Crystal record: LuAu2Sn (Fm-3m)

This crystal was built from UAu2Sn (Fm-3m) by replacing U by Lu.

We optimised the atoms and lattice with plane-wave PBEsol in our DFT code, keeping the symmetry. We then ran the hybrid HSE06 (our DFT code) on the result. For comparison we relaxed it with the machine-learned potential MACE-MPA-0.

Computing times, on virtual CPUs of a shared AMD EPYC server
Method | k-points | One run
PBEsol (our DFT code) | 8×8×8 | 1.9 min on 1 CPU
r2SCAN (VASP) | 8×8×8 | not given
HSE06 (our DFT code) | 7×7×7 | 2.4 min on 16 CPUs
MACE-MPA-0 | n/a | under 1 s on 1 CPU
One run is the wall time to compute the 8-atom cell from scratch, at fixed geometry with those k-points, plus any analysis of its bands, orbitals and charges, which differs between methods.

HSE06 tends to make a metal's bands too wide and its moments too large, so a GGA is often nearer to measurement. The density of states is a broadened average over interpolated bands, and can be 20% or more from the value at the Fermi level itself.

Formation energy (eV/atom): PBEsol gives −0.657, MACE-MPA-0 gives −0.643
Volume per atom (Å³): PBEsol gives 20.18, MACE-MPA-0 gives 21.24
Bulk modulus (GPa): MACE-MPA-0 gives 95
Density of states within 0.4 eV of E_F (states/eV per atom): PBEsol gives 0.34, HSE06 gives 0.29

It has no band gap in PBEsol. It has none in HSE06 either.

At 0 K, PBEsol finds no imaginary vibration at the zone centre, though MACE-MPA-0 finds a vibration that is very soft or unstable.

data_LuAu2Sn
_symmetry_space_group_name_H-M 'Fm-3m'
_symmetry_Int_Tables_number 225
_cell_length_a 6.86
_cell_length_b 6.86
_cell_length_c 6.86
_cell_angle_alpha 90
_cell_angle_beta 90
_cell_angle_gamma 90
loop_
_atom_site_label
_atom_site_fract_x
_atom_site_fract_y
_atom_site_fract_z
Sn1 0 0 0
Au1 0.25 0.25 0.25
Lu1 0 0 0.5